Crystal record: Ca5RhPd4 (P4/mmm)

The starting structure is a calculated one from the Alexandria database (agm006121206).

How was it computed?
We optimised the atoms and lattice with plane-wave r2SCAN in our DFT code, keeping the symmetry. For comparison we relaxed it with PBEsol (our DFT code) and the machine-learned potential SevenNet-l3i5.

Computing times, on virtual CPUs of a shared AMD EPYC server
Method | k-points | One run
r2SCAN (our DFT code) | 9×9×2 | 63 s on 1 CPU
r2SCAN (VASP) | 9×9×2 | not given
PBEsol (our DFT code) | 9×9×2 | 36 s on 1 CPU
SCAN+rVV10 (VASP) | 9×9×2 | not given
r2SCAN+rVV10 (our DFT code) | 9×9×2 | 45 s on 1 CPU
HSE06 (our DFT code) | 9×9×2 | 68 s on 6 CPUs
SevenNet-l3i5 | n/a | under 1 s on 1 CPU
One run is the wall time to compute the 10-atom cell from scratch, at fixed geometry with those k-points, plus any analysis of its bands, orbitals and charges, which differs between methods.

The density of states is a broadened average over interpolated bands, and can be 20% or more from the value at the Fermi level itself.

Where are the atoms?
data_Ca5RhPd4
_symmetry_space_group_name_H-M 'P4/mmm'
_symmetry_Int_Tables_number 123
_cell_length_a 3.541
_cell_length_b 3.541
_cell_length_c 16.756
_cell_angle_alpha 90
_cell_angle_beta 90
_cell_angle_gamma 90
loop_
_atom_site_label
_atom_site_fract_x
_atom_site_fract_y
_atom_site_fract_z
Ca1 0 0 0
Ca2 0 0 0.2023
Ca3 0 0 0.404
Rh1 0.5 0.5 0.5
Pd1 0.5 0.5 0.1011
Pd2 0.5 0.5 0.3026

What does the calculation predict?
Formation energy (eV/atom): r2SCAN gives −0.586, PBEsol gives −0.529, SevenNet-l3i5 gives −0.620
Volume per atom (Å³): r2SCAN gives 21.00, PBEsol gives 20.36, SevenNet-l3i5 gives 21.64
Bulk modulus (GPa): PBEsol gives 67, SevenNet-l3i5 gives 62
Density of states at E_F (states/eV per atom): r2SCAN gives 0.36, PBEsol gives 0.38
Shear modulus (GPa): PBEsol gives 28, SevenNet-l3i5 gives 19
Debye temperature from elasticity (K): PBEsol gives 263, SevenNet-l3i5 gives 221
Highest phonon at Γ (cm⁻¹): PBEsol gives 262, SevenNet-l3i5 gives 211

It has no band gap in r2SCAN. It has none in HSE06 either.

What is known of its stability?
At 0 K, PBEsol finds no imaginary vibration at the zone centre.